Relaxed structures: TlCuS

In TlCuS, one S atom in 8 was replaced by N, O or Cl. All runs used one cell of 24 atoms, in which the atoms and the lattice relaxed.

N substituting for S in TlCuS (P4/nmm), 1 in 8, relaxed in r2SCAN+rVV10:
24
Lattice="-0.1237 7.5737 0.0171 -7.5676 0.1239 -0.0179 3.7425 3.7446 8.5867" pbc="T T T"
Cu -3.773 0.129 0.059
Cu -5.641 2.001 0.057
Cu -5.742 5.666 0.076
Cu -0.231 7.598 0.093
Cu -0.327 3.63 0.354
Cu -2.141 5.432 0.364
S -0.046 5.727 1.481
S 0.075 1.802 1.587
S -3.89 1.883 1.609
S -3.968 5.851 1.587
Tl -2.058 3.707 2.865
Tl -5.664 3.827 2.975
Tl -2.068 7.68 2.991
Tl -5.767 7.702 3.117
Tl -3.586 5.54 5.518
Tl -0.08 5.696 5.476
Tl -0.356 9.76 5.538
Tl -4.255 9.218 5.896
S -1.956 3.815 7.23
S 1.812 3.821 7.242
S -1.957 7.587 7.238
Cu 1.984 5.98 7.449
Cu 0.202 7.761 7.453
N 2.07 7.846 7.549

N substituting for S in TlCuS (P4/nmm), 1 in 8, relaxed in rVV10:
24
Lattice="-0.2263 7.8456 -0.0135 -7.8471 0.2263 0.0094 3.8 3.7947 8.5397" pbc="T T T"
Cu -3.937 0.2 0.013
Cu -5.856 2.115 0.012
Cu -6.068 5.782 0.156
Cu -0.509 7.832 0.151
Cu -0.53 3.707 0.457
Cu -2.347 5.53 0.456
S -0.109 5.946 1.436
S 0.112 1.868 1.557
S -4.103 1.953 1.648
S -4.188 6.168 1.557
Tl -2.25 3.806 2.893
Tl -5.873 4.036 2.971
Tl -2.249 8.03 2.963
Tl -6.074 8.055 3.166
Tl -0.221 5.831 5.313
Tl -3.743 5.799 5.485
Tl -0.475 10.155 5.471
Tl -4.473 9.643 5.937
S -2.119 3.929 7.176
S 1.799 4.02 7.173
S -2.03 7.847 7.175
Cu 1.947 6.208 7.281
Cu 0.157 8 7.281
N 2.038 8.089 7.535

Cl substituting for S in TlCuS (P4/nmm), 1 in 8, relaxed in r2SCAN+rVV10:
{"group": "I4mm", "cell": {"a": 7.81, "c": 16.287}, "sites": [["Cl", "2a", 0, 0, 0.4239], ["Cu", "8d", 0, 0.2364, 0.99], ["Cu", "8d", 0, 0.3123, 0.5206], ["S", "2a", 0, 0, 0.8997], ["S", "4b", 0, 0.5, 0.408], ["S", "8c", 0.2428, 0.2428, 0.0817], ["Tl", "2a", 0, 0, 0.1746], ["Tl", "2a", 0, 0, 0.6645], ["Tl", "4b", 0, 0.5, 0.1809], ["Tl", "8c", 0.247, 0.247, 0.3225]]}

Cl substituting for S in TlCuS (P4/nmm), 1 in 8, relaxed in rVV10:
{"group": "I4mm", "cell": {"a": 7.993, "c": 16.508}, "sites": [["Cl", "2a", 0, 0, 0.4165], ["Cu", "8d", 0, 0.2357, 0.9888], ["Cu", "8d", 0, 0.3172, 0.5231], ["S", "2a", 0, 0, 0.8988], ["S", "4b", 0, 0.5, 0.4069], ["S", "8c", 0.244, 0.244, 0.0817], ["Tl", "2a", 0, 0, 0.1727], ["Tl", "2a", 0, 0, 0.6653], ["Tl", "4b", 0, 0.5, 0.1844], ["Tl", "8c", 0.2452, 0.2452, 0.3224]]}
